Relaxed structures: CdZn3S2Se2

In CdZn3S2Se2, a fraction x of the S atoms was replaced by Te. Every composition used one cell of 8 atoms with 2 of these sites, and the atoms and the lattice relaxed.

CdZn3S2Se2 (Amm2), relaxed in LDA (VASP):
{"group": "Amm2", "cell": {"a": 3.93, "b": 7.839, "c": 11.143}, "sites": [["Cd", "2a", 0, 0, 0.4949], ["S", "2b", 0.5, 0, 0.3618], ["S", "2b", 0.5, 0, 0.8754], ["Se", "4d", 0, 0.2385, 0.1313], ["Zn", "2a", 0, 0, 0.9928], ["Zn", "4e", 0.5, 0.2476, 0.7563]]}

CdZn3S2Se2 (Amm2), relaxed in vdW-DF3-opt1 (Quantum ESPRESSO):
{"group": "Amm2", "cell": {"a": 3.977, "b": 7.934, "c": 11.283}, "sites": [["Cd", "2a", 0, 0, 0.4948], ["S", "2b", 0.5, 0, 0.3616], ["S", "2b", 0.5, 0, 0.8755], ["Se", "4d", 0, 0.2387, 0.1313], ["Zn", "2a", 0, 0, 0.9932], ["Zn", "4e", 0.5, 0.2475, 0.7562]]}

CdZn3TeSSe2 (Amm2), relaxed in PBEsol (our DFT code):
{"group": "Amm2", "cell": {"a": 4.073, "b": 8.225, "c": 11.599}, "sites": [["Cd", "2a", 0, 0, 0.5164], ["S", "2b", 0.5, 0, 0.8716], ["Se", "4d", 0, 0.2331, 0.1303], ["Te", "2b", 0.5, 0, 0.364], ["Zn", "2a", 0, 0, 0.9894], ["Zn", "4e", 0.5, 0.2327, 0.7489]]}

CdZn3TeSSe2 (Amm2), relaxed in LDA (VASP):
{"group": "Amm2", "cell": {"a": 4.03, "b": 8.15, "c": 11.49}, "sites": [["Cd", "2a", 0, 0, 0.517], ["S", "2b", 0.5, 0, 0.8715], ["Se", "4d", 0, 0.2323, 0.1304], ["Te", "2b", 0.5, 0, 0.364], ["Zn", "2a", 0, 0, 0.989], ["Zn", "4e", 0.5, 0.2326, 0.7489]]}

CdZn3TeSSe2 (Amm2), relaxed in vdW-DF3-opt1 (Quantum ESPRESSO):
{"group": "Amm2", "cell": {"a": 4.077, "b": 8.257, "c": 11.651}, "sites": [["Cd", "2a", 0, 0, 0.5179], ["S", "2b", 0.5, 0, 0.8711], ["Se", "4d", 0, 0.232, 0.1303], ["Te", "2b", 0.5, 0, 0.3643], ["Zn", "2a", 0, 0, 0.9887], ["Zn", "4e", 0.5, 0.2328, 0.7487]]}

CdZn3Te2Se2 (Amm2), relaxed in vdW-DF3-opt1 (Quantum ESPRESSO):
{"group": "Amm2", "cell": {"a": 4.216, "b": 8.502, "c": 11.942}, "sites": [["Cd", "2a", 0, 0, 0.5136], ["Se", "4d", 0, 0.2368, 0.1298], ["Te", "2b", 0.5, 0, 0.3652], ["Te", "2b", 0.5, 0, 0.8727], ["Zn", "2a", 0, 0, 0.007], ["Zn", "4e", 0.5, 0.25, 0.741]]}

CdZn3Te2Se2 (Amm2), relaxed in LDA (CP2K):
{"group": "Amm2", "cell": {"a": 4.173, "b": 8.41, "c": 11.821}, "sites": [["Cd", "2a", 0, 0, 0.5133], ["Se", "4d", 0, 0.2369, 0.1299], ["Te", "2b", 0.5, 0, 0.3648], ["Te", "2b", 0.5, 0, 0.873], ["Zn", "2a", 0, 0, 0.007], ["Zn", "4e", 0.5, 0.2496, 0.7411]]}
